Relaxed structures: BaCN2

In BaCN2, one C atom in 12 was replaced by B, Al or Ge. All runs used one cell of 48 atoms, in which the atoms and the lattice relaxed.

BaCN2 (R-3c), relaxed in HSE06:
{"group": "R-3c", "cell": {"a": 15.075, "c": 7.431}, "sites": [["Ba", "18e", 0, 0.2103, 0.75], ["C", "18e", 0, 0.2161, 0.25], ["N", "36f", 0.0492, 0.2401, 0.3907]]}

BaCN2 (R-3c), relaxed in PBEsol:
{"group": "R-3c", "cell": {"a": 14.744, "c": 7.445}, "sites": [["Ba", "18e", 0, 0.2088, 0.75], ["C", "18e", 0, 0.2173, 0.25], ["N", "36f", 0.0483, 0.2404, 0.3941]]}

BaCN2 (R-3c), relaxed in r2SCAN:
{"group": "R-3c", "cell": {"a": 14.881, "c": 7.522}, "sites": [["Ba", "18e", 0, 0.2084, 0.75], ["C", "18e", 0, 0.217, 0.25], ["N", "36f", 0.0465, 0.2392, 0.393]]}

B substituting for C in BaCN2 (R-3c), 1 in 12, spin-polarized, relaxed in HSE06:
{"group": "C2", "cell": {"a": 13.255, "b": 15.185, "c": 9.936, "beta": 101.78}, "sites": [["B", "2a", 0, 0.1567, 0], ["Ba", "2a", 0, 0.5853, 0], ["Ba", "2b", 0, 0.0858, 0.5], ["Ba", "4c", 0.1042, 0.7699, 0.2912], ["Ba", "4c", 0.1082, 0.272, 0.7875], ["Ba", "4c", 0.145, 0.4803, 0.4598], ["Ba", "4c", 0.145, 0.9794, 0.9605], ["Ba", "4c", 0.2491, 0.6645, 0.7504], ["C", "2b", 0, 0.6575, 0.5], ["C", "4c", 0.1074, 0.4824, 0.7835], ["C", "4c", 0.1078, 0.9831, 0.2855], ["C", "4c", 0.1408, 0.767, 0.9672], ["C", "4c", 0.1418, 0.2671, 0.4625], ["C", "4c", 0.2499, 0.5928, 0.2496], ["N", "4c", 0.0481, 0.9448, 0.1934], ["N", "4c", 0.0493, 0.4449, 0.6886], ["N", "4c", 0.0825, 0.2298, 0.369], ["N", "4c", 0.0842, 0.7295, 0.8711], ["N", "4c", 0.0945, 0.6582, 0.5218], ["N", "4c", 0.1021, 0.1573, 0.0187], ["N", "4c", 0.1555, 0.5915, 0.2295], ["N", "4c", 0.1556, 0.0928, 0.7301], ["N", "4c", 0.1648, 0.519, 0.8795], ["N", "4c", 0.1666, 0.021, 0.3789], ["N", "4c", 0.198, 0.8051, 0.0621], ["N", "4c", 0.2019, 0.3049, 0.5549]]}

B substituting for C in BaCN2 (R-3c), 1 in 12, spin-polarized, relaxed in PBEsol:
{"group": "C2", "cell": {"a": 13.165, "b": 14.893, "c": 9.743, "beta": 100.68}, "sites": [["B", "2a", 0, 0.155, 0], ["Ba", "2a", 0, 0.5843, 0], ["Ba", "2b", 0, 0.0844, 0.5], ["Ba", "4c", 0.1036, 0.7712, 0.2938], ["Ba", "4c", 0.108, 0.2719, 0.7909], ["Ba", "4c", 0.1446, 0.9794, 0.9593], ["Ba", "4c", 0.1451, 0.4792, 0.4593], ["Ba", "4c", 0.2494, 0.166, 0.2468], ["C", "2b", 0, 0.6558, 0.5], ["C", "4c", 0.1081, 0.483, 0.7837], ["C", "4c", 0.1087, 0.9839, 0.2858], ["C", "4c", 0.1393, 0.7666, 0.9683], ["C", "4c", 0.1407, 0.2662, 0.4629], ["C", "4c", 0.2494, 0.5942, 0.25], ["N", "4c", 0.0463, 0.9457, 0.1934], ["N", "4c", 0.0477, 0.4455, 0.6881], ["N", "4c", 0.0795, 0.2291, 0.3683], ["N", "4c", 0.0813, 0.7295, 0.8702], ["N", "4c", 0.0956, 0.6568, 0.5251], ["N", "4c", 0.1033, 0.156, 0.0174], ["N", "4c", 0.1538, 0.5932, 0.2284], ["N", "4c", 0.155, 0.0935, 0.728], ["N", "4c", 0.1675, 0.5194, 0.881], ["N", "4c", 0.1697, 0.0214, 0.3803], ["N", "4c", 0.1983, 0.8045, 0.0646], ["N", "4c", 0.2033, 0.3039, 0.5558]]}

B substituting for C in BaCN2 (R-3c), 1 in 12, spin-polarized, relaxed in r2SCAN:
{"group": "C2", "cell": {"a": 13.303, "b": 15.017, "c": 9.844, "beta": 100.61}, "sites": [["B", "2a", 0, 0.1557, 0], ["Ba", "2a", 0, 0.5833, 0], ["Ba", "2b", 0, 0.0836, 0.5], ["Ba", "4c", 0.1032, 0.7709, 0.2939], ["Ba", "4c", 0.1085, 0.2727, 0.789], ["Ba", "4c", 0.1454, 0.9787, 0.9585], ["Ba", "4c", 0.1455, 0.4795, 0.4582], ["Ba", "4c", 0.2497, 0.6665, 0.7517], ["C", "2b", 0, 0.6562, 0.5], ["C", "4c", 0.1081, 0.4829, 0.7832], ["C", "4c", 0.1085, 0.9837, 0.2852], ["C", "4c", 0.1397, 0.7666, 0.9682], ["C", "4c", 0.1411, 0.2664, 0.4619], ["C", "4c", 0.2494, 0.5939, 0.2499], ["N", "4c", 0.0463, 0.9469, 0.1942], ["N", "4c", 0.0477, 0.4468, 0.6891], ["N", "4c", 0.0798, 0.2306, 0.369], ["N", "4c", 0.0818, 0.7307, 0.8717], ["N", "4c", 0.0941, 0.6574, 0.5263], ["N", "4c", 0.1017, 0.1568, 0.019], ["N", "4c", 0.1552, 0.5928, 0.2264], ["N", "4c", 0.1564, 0.093, 0.7263], ["N", "4c", 0.1673, 0.5177, 0.8792], ["N", "4c", 0.1692, 0.0198, 0.3784], ["N", "4c", 0.1987, 0.8034, 0.0626], ["N", "4c", 0.2038, 0.3028, 0.5528]]}

Al substituting for C in BaCN2 (R-3c), 1 in 12, spin-polarized, relaxed in HSE06:
{"group": "C2", "cell": {"a": 14.712, "b": 14.668, "c": 9.828, "beta": 111.58}, "sites": [["Al", "2b", 0, 0.4247, 0.5], ["Ba", "2a", 0, 0.2996, 0], ["Ba", "2b", 0, 0.8392, 0.5], ["Ba", "4c", 0.1123, 0.0286, 0.8201], ["Ba", "4c", 0.1168, 0.5034, 0.2382], ["Ba", "4c", 0.1373, 0.7278, 0.9668], ["Ba", "4c", 0.1552, 0.2342, 0.4639], ["Ba", "4c", 0.2242, 0.9353, 0.2788], ["C", "2a", 0, 0.9072, 0], ["C", "4c", 0.1045, 0.7301, 0.2935], ["C", "4c", 0.1176, 0.246, 0.7737], ["C", "4c", 0.1312, 0.0241, 0.4904], ["C", "4c", 0.1475, 0.5061, 0.9273], ["C", "4c", 0.2389, 0.8289, 0.7654], ["N", "4c", 0.0383, 0.2145, 0.7675], ["N", "4c", 0.0597, 0.6838, 0.1845], ["N", "4c", 0.0722, 0.9924, 0.3769], ["N", "4c", 0.0772, 0.4614, 0.9269], ["N", "4c", 0.0866, 0.9074, 0.0171], ["N", "4c", 0.1119, 0.4207, 0.4805], ["N", "4c", 0.1482, 0.7765, 0.4013], ["N", "4c", 0.1557, 0.8463, 0.7582], ["N", "4c", 0.1774, 0.3119, 0.225], ["N", "4c", 0.1914, 0.0576, 0.6017], ["N", "4c", 0.197, 0.2742, 0.7782], ["N", "4c", 0.2182, 0.5532, 0.9315]]}

Al substituting for C in BaCN2 (R-3c), 1 in 12, spin-polarized, relaxed in PBEsol:
{"group": "C2", "cell": {"a": 14.593, "b": 14.404, "c": 9.672, "beta": 110.99}, "sites": [["Al", "2b", 0, 0.4226, 0.5], ["Ba", "2a", 0, 0.2992, 0], ["Ba", "2b", 0, 0.8385, 0.5], ["Ba", "4c", 0.113, 0.0301, 0.8214], ["Ba", "4c", 0.1162, 0.5021, 0.242], ["Ba", "4c", 0.1371, 0.7266, 0.9667], ["Ba", "4c", 0.1528, 0.235, 0.4636], ["Ba", "4c", 0.2265, 0.9377, 0.2836], ["C", "2a", 0, 0.9064, 0], ["C", "4c", 0.1055, 0.7322, 0.2952], ["C", "4c", 0.1185, 0.2462, 0.774], ["C", "4c", 0.13, 0.0232, 0.491], ["C", "4c", 0.1489, 0.5056, 0.9274], ["C", "4c", 0.238, 0.8293, 0.7663], ["N", "4c", 0.0367, 0.2151, 0.7638], ["N", "4c", 0.0583, 0.6854, 0.1845], ["N", "4c", 0.0688, 0.9918, 0.376], ["N", "4c", 0.0777, 0.46, 0.929], ["N", "4c", 0.0884, 0.9067, 0.0199], ["N", "4c", 0.1136, 0.4186, 0.4802], ["N", "4c", 0.1514, 0.7791, 0.405], ["N", "4c", 0.1534, 0.8481, 0.7578], ["N", "4c", 0.177, 0.3107, 0.2221], ["N", "4c", 0.1928, 0.0565, 0.6033], ["N", "4c", 0.2005, 0.2732, 0.7823], ["N", "4c", 0.2202, 0.5538, 0.9294]]}

Al substituting for C in BaCN2 (R-3c), 1 in 12, spin-polarized, relaxed in r2SCAN:
{"group": "C2", "cell": {"a": 14.72, "b": 14.625, "c": 9.638, "beta": 109.9}, "sites": [["Al", "2b", 0, 0.4233, 0.5], ["Ba", "2a", 0, 0.3002, 0], ["Ba", "2b", 0, 0.838, 0.5], ["Ba", "4c", 0.1116, 0.031, 0.8195], ["Ba", "4c", 0.1196, 0.5036, 0.2386], ["Ba", "4c", 0.1371, 0.7275, 0.9645], ["Ba", "4c", 0.1537, 0.2335, 0.4644], ["Ba", "4c", 0.2271, 0.9362, 0.2812], ["C", "2a", 0, 0.907, 0], ["C", "4c", 0.1056, 0.7312, 0.296], ["C", "4c", 0.1177, 0.2458, 0.7734], ["C", "4c", 0.1301, 0.0234, 0.4873], ["C", "4c", 0.1459, 0.505, 0.9251], ["C", "4c", 0.2384, 0.8304, 0.7671], ["N", "4c", 0.0358, 0.2163, 0.7565], ["N", "4c", 0.0581, 0.6849, 0.188], ["N", "4c", 0.0691, 0.9925, 0.3756], ["N", "4c", 0.0736, 0.4601, 0.9153], ["N", "4c", 0.0872, 0.9074, 0.0222], ["N", "4c", 0.1128, 0.419, 0.4812], ["N", "4c", 0.1517, 0.7776, 0.4029], ["N", "4c", 0.155, 0.8511, 0.7549], ["N", "4c", 0.1778, 0.3095, 0.2173], ["N", "4c", 0.1931, 0.056, 0.5959], ["N", "4c", 0.1997, 0.2716, 0.7871], ["N", "4c", 0.2187, 0.5521, 0.9396]]}
